Relaxed structures: Mo4S3Se2Te3

In Mo4S3Se2Te3, every Mo atom was replaced by V or Re. Each began in the structure of Mo4S3Se2Te3, and the atoms and the lattice relaxed within its symmetry.

V4S3Se2Te3 (P3m1), held on the lattice of Mo4S3Se2Te3, spin-polarized, relaxed in PBE+D3(BJ) (VASP):
{"group": "P3m1", "cell": {"a": 3.306, "c": 25.697}, "sites": [["S", "1a", 0, 0, 0.3218], ["S", "1c", "2/3", "1/3", 0.5715], ["S", "1c", "2/3", "1/3", 0.6839], ["Se", "1a", 0, 0, 0.8024], ["Se", "1a", 0, 0, 0.9266], ["Te", "1a", 0, 0, 0.4483], ["Te", "1c", "2/3", "1/3", 0.0536], ["Te", "1c", "2/3", "1/3", 0.1996], ["V", "1a", 0, 0, 0.1265], ["V", "1a", 0, 0, 0.6278], ["V", "1c", "2/3", "1/3", 0.3738], ["V", "1c", "2/3", "1/3", 0.8643]]}
